Relaxed structures from a DFT study of Br on Se's site in GeAsSe (Pnna)

They can include metastable forms and reference structures, such as a clean host or a free molecule. Learned potentials proposed many of the starting structures, and made any amorphous part.

A periodic cell (GeAsSe), relaxed in HSE06:
{"group": "P-1", "cell": {"a": 5.086, "b": 10.189, "c": 11.909, "alpha": 90.0, "beta": 90.0, "gamma": 90.0}, "sites": [["As", "2i", 0.0727, 0.5889, 0.8663], ["As", "2i", 0.0798, 0.9179, 0.6311], ["As", "2i", 0.4139, 0.4198, 0.8686], ["As", "2i", 0.4219, 0.0897, 0.6323], ["Ge", "2i", 0.2008, 0.2521, 0.752], ["Ge", "2i", 0.2506, 0.9979, 0.2345], ["Ge", "2i", 0.2543, 0.4989, 0.2666], ["Ge", "2i", 0.2949, 0.752, 0.7486], ["Se", "2i", 0.0755, 0.657, 0.389], ["Se", "2i", 0.078, 0.8407, 0.1092], ["Se", "2i", 0.4258, 0.1567, 0.112], ["Se", "2i", 0.4309, 0.3427, 0.391]]}

A periodic cell (16 As, 1 Br, 16 Ge and 15 Se atoms, charge +1), relaxed in HSE06:
48
Lattice="10.1717 0 0 0 10.1885 0 0 0 11.9088" pbc="T T T"
Se 2.165 1.607 1.31
Se 7.223 1.591 1.33
Se 0.45 8.532 1.307
Se 5.541 8.538 1.328
As 9.752 4.177 1.519
As 3.02 5.93 1.516
As 8.006 5.901 1.515
As 4.727 4.174 1.573
Ge 1.282 0.005 2.784
Ge 9 7.729 2.783
Ge 6.349 10.182 2.812
Ge 3.589 2.519 2.976
Ge 8.651 2.529 2.97
Ge 1.333 4.965 3.018
Ge 4.085 7.62 2.961
Ge 6.353 5.08 3.179
As 4.663 0.842 4.415
As 9.779 0.868 4.379
As 2.94 9.283 4.36
As 8.045 9.303 4.399
Br 0.318 6.612 4.526
Se 2.154 3.486 4.626
Se 7.295 3.51 4.644
Se 5.453 6.676 4.649
Se 2.882 6.714 7.25
Se 7.961 6.691 7.249
Se 4.697 3.507 7.272
Se 9.778 3.498 7.285
As 2.144 0.928 7.532
As 7.229 0.923 7.527
As 0.407 9.366 7.512
As 5.487 9.362 7.51
Ge 3.782 5.117 8.721
Ge 8.869 5.114 8.733
Ge 6.105 2.58 8.945
Ge 1.493 7.678 8.911
Ge 6.577 7.674 8.905
Ge 1.022 2.578 8.957
Ge 3.811 0.035 9.108
Ge 8.896 0.032 9.105
As 2.1 4.293 10.332
As 7.181 4.287 10.334
As 0.363 6.012 10.303
As 5.448 6.011 10.298
Se 4.692 1.633 10.595
Se 9.776 1.624 10.601
Se 2.926 8.599 10.561
Se 8.011 8.595 10.552

A periodic cell (16 As, 1 Br, 16 Ge and 15 Se atoms, net moment 1 μB), relaxed in HSE06:
48
Lattice="10.1717 0 0 0 10.1885 0 0 0 11.9088" pbc="T T T"
Se 2.155 1.522 1.295
Se 7.294 1.6 1.304
Se 5.559 8.592 1.257
As 3.157 5.837 1.357
Se 0.462 8.416 1.407
As 4.805 4.069 1.523
As 9.825 4.165 1.484
As 8.057 5.88 1.512
Ge 6.348 0.029 2.766
Ge 4.12 7.568 2.833
Ge 1.299 10.127 2.807
Ge 8.739 2.53 2.941
Ge 8.999 7.651 2.913
Ge 3.544 2.518 2.952
Ge 1.353 5.203 2.954
Ge 6.397 5.013 3.122
As 2.988 9.196 4.321
As 4.641 0.822 4.365
As 9.783 0.835 4.371
As 7.989 9.329 4.371
Se 2.135 3.579 4.522
Se 7.345 3.474 4.618
Se 5.48 6.643 4.551
Br 0.035 6.746 4.835
Se 4.683 3.514 7.308
Se 9.764 3.527 7.292
Se 2.882 6.708 7.252
Se 7.888 6.684 7.294
As 7.208 0.939 7.54
As 2.145 0.961 7.533
As 0.412 9.396 7.511
As 5.478 9.368 7.538
Ge 3.775 5.136 8.756
Ge 8.844 5.122 8.763
Ge 1.486 7.689 8.902
Ge 1.008 2.604 8.961
Ge 6.092 2.588 8.984
Ge 6.553 7.689 8.961
Ge 3.791 0.047 9.123
Ge 8.891 0.044 9.102
As 0.349 6.039 10.314
As 2.079 4.313 10.356
As 7.168 4.295 10.384
As 5.431 6.02 10.353
Se 4.68 1.624 10.628
Se 9.759 1.643 10.599
Se 2.906 8.604 10.569
Se 8.03 8.611 10.572

A periodic cell (16 As, 1 Br, 16 Ge and 15 Se atoms, charge -1), relaxed in HSE06:
48
Lattice="10.1717 0 0 0 10.1885 0 0 0 11.9088" pbc="T T T"
Se 2.216 1.551 1.4
Se 7.159 1.616 1.4
As 8.026 5.831 1.42
Se 5.327 8.695 1.393
Se 0.814 8.259 1.458
As 9.81 4.203 1.595
As 4.694 4.17 1.671
As 2.974 5.94 1.667
Ge 8.525 8.338 1.685
Ge 1.323 10.084 2.834
Ge 6.32 0.019 2.94
Ge 8.689 2.513 2.978
Ge 3.562 2.537 3.071
Ge 6.436 5.107 3.134
Ge 4.034 7.647 3.074
Ge 1.252 5.09 3.202
As 8.123 9.057 4.137
As 9.716 0.725 4.313
As 4.649 0.897 4.517
As 2.949 9.31 4.52
Se 7.349 3.54 4.65
Se 5.529 6.692 4.641
Se 2.13 3.5 4.698
Br 0.314 6.616 4.708
Se 4.665 3.514 7.229
Se 9.808 3.499 7.316
Se 2.912 6.69 7.287
Se 8.028 6.689 7.264
As 7.24 0.901 7.443
As 5.497 9.333 7.419
As 2.121 0.91 7.529
As 0.408 9.327 7.52
Ge 3.802 5.09 8.752
Ge 8.892 5.106 8.772
Ge 6.129 2.582 8.854
Ge 1.522 7.668 8.942
Ge 6.569 7.659 8.86
Ge 3.846 0.011 9.04
Ge 1.031 2.558 8.991
Ge 8.873 0.031 9.071
As 7.195 4.229 10.341
As 0.398 5.995 10.342
As 5.489 5.981 10.299
As 2.127 4.262 10.383
Se 4.726 1.62 10.513
Se 2.969 8.632 10.55
Se 9.746 1.607 10.601
Se 7.894 8.674 10.551

A periodic cell (GeAsSe), relaxed in DD-RSH-CAM:
{"group": "P-1", "cell": {"a": 5.086, "b": 10.189, "c": 11.909, "alpha": 90.0, "beta": 90.0, "gamma": 90.0}, "sites": [["As", "2i", 0.0725, 0.589, 0.8667], ["As", "2i", 0.0797, 0.9178, 0.6305], ["As", "2i", 0.4138, 0.4198, 0.8691], ["As", "2i", 0.4219, 0.0898, 0.632], ["Ge", "2i", 0.2005, 0.2522, 0.7521], ["Ge", "2i", 0.2504, 0.9979, 0.2345], ["Ge", "2i", 0.2545, 0.499, 0.2665], ["Ge", "2i", 0.2952, 0.7521, 0.7485], ["Se", "2i", 0.0756, 0.6569, 0.3891], ["Se", "2i", 0.0782, 0.8407, 0.1091], ["Se", "2i", 0.4254, 0.1566, 0.112], ["Se", "2i", 0.431, 0.3429, 0.3911]]}

A periodic cell (16 As, 1 Br, 16 Ge and 15 Se atoms, charge +1), relaxed in DD-RSH-CAM:
48
Lattice="10.1717 0 0 0 10.1885 0 0 0 11.9088" pbc="T T T"
Se 2.163 1.607 1.31
Se 7.221 1.591 1.33
Se 0.452 8.531 1.306
Se 5.543 8.537 1.327
As 9.753 4.175 1.513
As 3.019 5.93 1.507
As 8.006 5.902 1.508
As 4.728 4.172 1.567
Ge 1.282 0.004 2.784
Ge 9.001 7.728 2.783
Ge 6.349 10.182 2.813
Ge 3.587 2.519 2.977
Ge 8.65 2.529 2.97
Ge 1.334 4.966 3.017
Ge 4.086 7.619 2.96
Ge 6.354 5.08 3.178
As 4.664 0.843 4.422
As 9.779 0.869 4.386
As 2.939 9.28 4.367
As 8.045 9.301 4.406
Br 0.318 6.611 4.525
Se 2.154 3.489 4.628
Se 7.295 3.511 4.647
Se 5.454 6.676 4.651
Se 2.882 6.713 7.247
Se 7.961 6.69 7.246
Se 4.696 3.508 7.27
Se 9.777 3.498 7.283
As 2.144 0.93 7.525
As 7.23 0.925 7.52
As 0.406 9.365 7.504
As 5.487 9.361 7.503
Ge 3.781 5.117 8.722
Ge 8.869 5.114 8.734
Ge 6.102 2.58 8.945
Ge 1.494 7.678 8.91
Ge 6.578 7.674 8.904
Ge 1.02 2.579 8.957
Ge 3.811 0.035 9.108
Ge 8.897 0.033 9.104
As 2.101 4.293 10.341
As 7.181 4.287 10.341
As 0.362 6.014 10.309
As 5.446 6.012 10.303
Se 4.691 1.633 10.597
Se 9.775 1.624 10.603
Se 2.928 8.599 10.562
Se 8.012 8.595 10.553

A periodic cell (16 As, 1 Br, 16 Ge and 15 Se atoms, net moment 1 μB), relaxed in DD-RSH-CAM:
48
Lattice="10.1717 0 0 0 10.1885 0 0 0 11.9088" pbc="T T T"
Se 2.152 1.522 1.294
Se 7.293 1.6 1.303
Se 5.56 8.592 1.255
As 3.156 5.838 1.35
Se 0.464 8.417 1.404
As 4.805 4.067 1.518
As 9.827 4.165 1.478
As 8.056 5.881 1.505
Ge 6.348 0.029 2.768
Ge 4.122 7.568 2.833
Ge 1.299 10.127 2.808
Ge 8.738 2.531 2.942
Ge 9.002 7.65 2.912
Ge 3.54 2.52 2.953
Ge 1.354 5.204 2.952
Ge 6.398 5.013 3.121
As 2.987 9.193 4.328
As 4.64 0.823 4.372
As 9.782 0.836 4.378
As 7.988 9.326 4.378
Se 2.134 3.583 4.526
Se 7.345 3.476 4.621
Se 5.481 6.642 4.554
Br 0.035 6.74 4.835
Se 2.881 6.707 7.248
Se 4.682 3.514 7.306
Se 9.763 3.527 7.29
Se 7.887 6.681 7.291
As 7.209 0.942 7.533
As 2.147 0.964 7.526
As 0.414 9.395 7.504
As 5.478 9.367 7.531
Ge 3.775 5.136 8.756
Ge 8.844 5.122 8.764
Ge 1.488 7.688 8.902
Ge 1.006 2.604 8.962
Ge 6.09 2.589 8.985
Ge 6.555 7.689 8.96
Ge 3.791 0.046 9.123
Ge 8.891 0.044 9.101
As 0.348 6.04 10.321
As 2.079 4.312 10.363
As 7.169 4.295 10.392
As 5.431 6.022 10.358
Se 4.679 1.623 10.63
Se 9.758 1.642 10.601
Se 2.907 8.604 10.57
Se 8.032 8.611 10.572

A periodic cell (16 As, 1 Br, 16 Ge and 15 Se atoms, charge -1), relaxed in DD-RSH-CAM:
48
Lattice="10.1717 0 0 0 10.1885 0 0 0 11.9088" pbc="T T T"
Se 2.213 1.55 1.399
Se 7.157 1.616 1.4
As 8.026 5.835 1.412
Se 5.33 8.693 1.391
Se 0.817 8.255 1.458
As 9.812 4.204 1.591
As 4.695 4.167 1.665
As 2.974 5.939 1.659
Ge 8.528 8.342 1.688
Ge 1.323 10.082 2.834
Ge 6.321 0.018 2.941
Ge 8.688 2.513 2.978
Ge 3.558 2.538 3.071
Ge 6.437 5.108 3.134
Ge 4.036 7.646 3.071
Ge 1.252 5.095 3.203
As 8.122 9.054 4.147
As 9.717 0.725 4.32
As 4.65 0.899 4.523
As 2.95 9.309 4.526
Se 5.529 6.691 4.642
Se 2.128 3.503 4.698
Se 7.351 3.543 4.652
Br 0.315 6.615 4.71
Se 4.663 3.514 7.227
Se 9.807 3.499 7.314
Se 2.91 6.689 7.285
Se 8.028 6.686 7.261
As 7.24 0.902 7.436
As 5.495 9.331 7.411
As 2.121 0.911 7.524
As 0.407 9.325 7.512
Ge 3.801 5.09 8.752
Ge 8.891 5.105 8.773
Ge 6.128 2.583 8.853
Ge 1.524 7.669 8.941
Ge 6.571 7.66 8.859
Ge 3.847 0.011 9.04
Ge 1.03 2.559 8.992
Ge 8.873 0.031 9.07
As 7.195 4.228 10.348
As 0.397 5.997 10.348
As 5.489 5.983 10.304
As 2.128 4.26 10.392
Se 4.726 1.62 10.515
Se 9.745 1.607 10.603
Se 2.971 8.632 10.551
Se 7.894 8.675 10.553
